Relaxed structures: TiO2

In TiO2, every Ti atom was replaced by Ge or Sn. Each began in the structure of TiO2, and the atoms and the lattice relaxed within its symmetry.

SnO2 (P3221), held on the lattice of TiO2, relaxed in PBE (VASP):
{"group": "P3_221", "cell": {"a": 5.756, "c": 6.324}, "sites": [["O", "6c", 0.1029, 0.7001, 0.5776], ["Sn", "3a", 0, 0.4536, "1/3"]]}
